Relaxed structures: Hf2MoPd

One point defect at a time was put into Hf2MoPd: Pd-on-Mo antisite; Hf-on-Mo antisite; Pd vacancy. The perfect cell has 32 atoms. Its lattice was held, and the atoms relaxed.

A neutral Pd-on-Mo antisite in Hf2MoPd (Fm-3m), 32-atom cell, relaxed in r2SCAN:
{"group": "Fm-3m", "cell": {"a": 13.169}, "sites": [["Hf", "32f", 0.1245, 0.1245, 0.3755], ["Hf", "32f", 0.1263, 0.1263, 0.1263], ["Mo", "4b", 0, 0, 0.5], ["Mo", "24d", 0, 0.25, 0.25], ["Pd", "4a", 0, 0, 0], ["Pd", "8c", 0.25, 0.25, 0.25], ["Pd", "24e", 0, 0, 0.2501]]}

A neutral Pd-on-Mo antisite in Hf2MoPd (Fm-3m), 32-atom cell, relaxed in PBEsol:
{"group": "Fm-3m", "cell": {"a": 13.067}, "sites": [["Hf", "32f", 0.1245, 0.1245, 0.3755], ["Hf", "32f", 0.1262, 0.1262, 0.1262], ["Mo", "4b", 0, 0, 0.5], ["Mo", "24d", 0, 0.25, 0.25], ["Pd", "4a", 0, 0, 0], ["Pd", "8c", 0.25, 0.25, 0.25], ["Pd", "24e", 0, 0, 0.2502]]}

A neutral Hf-on-Mo antisite in Hf2MoPd (Fm-3m), 32-atom cell, relaxed in r2SCAN:
{"group": "Fm-3m", "cell": {"a": 13.169}, "sites": [["Hf", "4a", 0, 0, 0], ["Hf", "32f", 0.1241, 0.1241, 0.3759], ["Hf", "32f", 0.1281, 0.1281, 0.1281], ["Mo", "4b", 0, 0, 0.5], ["Mo", "24d", 0, 0.25, 0.25], ["Pd", "8c", 0.25, 0.25, 0.25], ["Pd", "24e", 0, 0, 0.2493]]}

A neutral Hf-on-Mo antisite in Hf2MoPd (Fm-3m), 32-atom cell, relaxed in PBEsol:
{"group": "Fm-3m", "cell": {"a": 13.067}, "sites": [["Hf", "4a", 0, 0, 0], ["Hf", "32f", 0.1242, 0.1242, 0.3758], ["Hf", "32f", 0.1277, 0.1277, 0.1277], ["Mo", "4b", 0, 0, 0.5], ["Mo", "24d", 0, 0.25, 0.25], ["Pd", "8c", 0.25, 0.25, 0.25], ["Pd", "24e", 0, 0, 0.2495]]}

A neutral Pd vacancy in Hf2MoPd (Fm-3m), 32-atom cell, relaxed in r2SCAN:
{"group": "Fm-3m", "cell": {"a": 13.169}, "sites": [["Hf", "32f", 0.1222, 0.1222, 0.3778], ["Hf", "32f", 0.1258, 0.1258, 0.1258], ["Mo", "8c", 0.25, 0.25, 0.25], ["Mo", "24e", 0, 0, 0.2485], ["Pd", "4a", 0, 0, 0], ["Pd", "24d", 0, 0.25, 0.25]]}

A neutral Pd vacancy in Hf2MoPd (Fm-3m), 32-atom cell, relaxed in PBEsol:
{"group": "Fm-3m", "cell": {"a": 13.067}, "sites": [["Hf", "32f", 0.1223, 0.1223, 0.3777], ["Hf", "32f", 0.1257, 0.1257, 0.1257], ["Mo", "8c", 0.25, 0.25, 0.25], ["Mo", "24e", 0, 0, 0.2487], ["Pd", "4a", 0, 0, 0], ["Pd", "24d", 0, 0.25, 0.25]]}
